ScNbCu4Ga2 (P4/mmm)

This crystal was modelled from ScTiCu4In2 (P4/mmm) by rearranging the Ti and In atoms into a pattern of space group P4/mmm, then replacing In by Ga, then replacing Ti by Nb.

GPAW relaxed the cell in PBEsol, with GPAW's PBE PAW data sets, plane waves to 550 eV, Gaussian smearing of 0.1 eV. A copy was also relaxed with the machine-learned potential MACE-MPA-0.

Computing times, on virtual CPUs of a shared Intel Xeon server
Method | k-points | One run
PBEsol (GPAW) | 9×9×7 | 2.4 min on 2 CPUs
rMS-RPBEl (VASP) | 9×9×7 | not given
MACE-MPA-0 | n/a | under 1 s on 1 CPU
PBEsol+DMFT (w2dynamics) | 10×10×6 | not given
One run is the wall time to compute the 8-atom cell from scratch, at fixed geometry with those k-points, plus any analysis of its bands, orbitals and charges, which differs between methods. DMFT's k-points and times are for primitive cells, which can have fewer atoms, and one run covers its bands and all the iterations of its loop.

A machine-learned potential finds that this structure, once disturbed, distorts and gains at least 7 meV per atom. Optical values are for the mean permittivity over polarisations, from direct transitions, broadened by 0.1 eV or more, and lack excitons, local fields and phonons. They have a k-mesh of their own (14×14×10), which can leave them a few per cent off. Free electrons have Gaussian fillings of 0.2 eV here, and an assumed damping of 0.1 eV. In tests on known metals, the reflectance of orange or red light was typically 5 points off, but up to 30 in coloured ones such as copper and gold. In tests on known crystals, the index and extinction at 193 nm were typically 0.1 off, and at times 0.6. The density of states is a broadened average over interpolated bands, and can be 20% or more from the value at the Fermi level itself.

data_ScNbCu4Ga2
_symmetry_space_group_name_H-M 'P4/mmm'
_symmetry_Int_Tables_number 123
_cell_length_a 4.207
_cell_length_b 4.207
_cell_length_c 6.444
_cell_angle_alpha 90
_cell_angle_beta 90
_cell_angle_gamma 90
loop_
_atom_site_label
_atom_site_fract_x
_atom_site_fract_y
_atom_site_fract_z
Sc1 0 0 0
Ga1 0.5 0.5 0.5
Cu1 0 0.5 0.2744
Ga2 0 0 0.5
Nb1 0.5 0.5 0

Property | Method and value
Formation energy (eV/atom) | PBEsol gives −0.083, MACE-MPA-0 gives −0.094
Volume per atom (Å³) | PBEsol gives 14.26, MACE-MPA-0 gives 14.63
Reflectance at 589 nm (%) | PBEsol gives 59.3
Refractive index at 589 nm | PBEsol gives 3.00
Extinction coefficient at 193 nm | PBEsol gives 2.54
Bulk modulus (GPa) | MACE-MPA-0 gives 102
Density of states at E_F (states/eV per atom) | PBEsol gives 0.68

It has no band gap in PBEsol, and the states at the Fermi level are mainly Nb d and Cu d. Dynamical mean-field theory (PBEsol+DMFT in w2dynamics; U = 3 eV and J = 0.48 eV on Nb d) describes the paramagnet at 600 K. Such results depend on U and J. The paramagnet is a metal whose quasiparticles are damped, so its mass enhancement is rough. It has a mass enhancement of 1.4 and no large unscreened d moment.

At 0 K, MACE-MPA-0 finds it unstable, with imaginary vibration in a supercell of 64 atoms (down to 55i cm⁻¹).